K2AgIrH6 (P-3m1)

K2AgIrH6 was modelled from K2CuIrH6 (P-3m1) by replacing Cu by Ag.

HSE06: hybrid DFT (our DFT code), gave the structure
r2SCAN: meta-GGA DFT (our DFT code), relaxed for itself
PBEsol0+SOC: hybrid DFT (our DFT code), relaxed for itself
LDA+SOC: plane-wave DFT (our DFT code), relaxed for itself

Computing times, on virtual CPUs of a shared AMD EPYC server
Method | k-points | One run
HSE06 (our DFT code) | 6×6×5 | 37 s on 2 CPUs
HSE06 (VASP) | 3×3×3 | not given
r2SCAN (our DFT code) | 6×6×5 | 25 s on 1 CPU
LDA+SOC (our DFT code) | 6×6×5 | 31 s on 1 CPU
TPSS (VASP) | 6×6×5 | not given
r2SCAN-L (VASP) | 6×6×5 | not given
PBEsol0+SOC (our DFT code) | 3×3×3 | 84 s on 2 CPUs
HSE06+BSE (VASP) | 6×6×6 | not given
One run is the wall time to compute the 10-atom cell from scratch, at fixed geometry with those k-points, plus any analysis of its bands, orbitals and charges, which differs between methods. Semilocal runs correct the energies, forces and stresses of HSE06 (VASP) and PBEsol0+SOC (our DFT code) for a coarse k-mesh, and a single run's time leaves them out. The time of a method with +BSE in its name includes its semilocal bands and screening, but not the run whose gap it borrows.

The PBEsol0+SOC k-mesh misses a band edge, which was reached by a step of 0.57 eV along the r2SCAN bands. PBEsol0 is a global hybrid on PBEsol.

Band gap (eV): HSE06 gives 3.84, r2SCAN gives 3.06, PBEsol0+SOC gives 4.44, LDA+SOC gives 2.28
Formation energy (eV/atom): HSE06 gives −0.357, r2SCAN gives −0.343, LDA+SOC gives −0.389
Volume per atom (Å³): HSE06 gives 15.60, r2SCAN gives 15.16, PBEsol0+SOC gives 14.91, LDA+SOC gives 13.98
Bulk modulus (GPa): PBEsol0+SOC gives 24, LDA+SOC gives 27
Harmonic-mean electron mass (m_e): r2SCAN gives 0.664, LDA+SOC gives 0.674
Harmonic-mean hole mass (m_e): LDA+SOC gives 1.51
Shear modulus (GPa): PBEsol0+SOC gives 12, LDA+SOC gives 13
Highest TO phonon at Γ (cm⁻¹): HSE06 gives 2015, r2SCAN gives 1995, PBEsol0+SOC gives 2022, LDA+SOC gives 1979

In HSE06 the gap is direct. TPSS in the program VASP disagrees on the formation energy, giving −0.223 eV/atom. Excitons were added by the Bethe-Salpeter equation (HSE06+BSE, in VASP), on r2SCAN bands moved rigidly to the gap of HSE06. In tests, such excitons' binding energies lay 10 to 90% above those of published calculations. The ions are held still. In a polar crystal their screening weakens the real binding, at times severalfold if it is well under 1 eV. The equation's k-mesh and limited bands can put its refractive index 5% off, or 10% near the absorption edge. HSE06's gap is often 1 to 3 eV too narrow in a wide-gap crystal, and about 1 eV in a thin film, which puts the excitons too low by as much, and an index up to 15% too high. In HSE06+BSE, the lowest direct exciton's binding energy is 1.07 eV, the lowest bright exciton's energy is 3.07 eV and the mean refractive index at 589 nm is 2.11. The binding energy counts from the smallest direct gap, and that exciton is dark or weak.

At 0 K, HSE06 finds no imaginary vibration at the zone centre, though r2SCAN finds a vibration that is very soft or unstable.

Trigonal, P-3m1 (No. 164), with a = 5.781 Å, c = 5.391 Å
H 6i (0.2788, 0.1394, 0.173)
K 2d (1/3, 2/3, 0.199)
Ag 1b (0, 0, 1/2)
Ir 1a (0, 0, 0)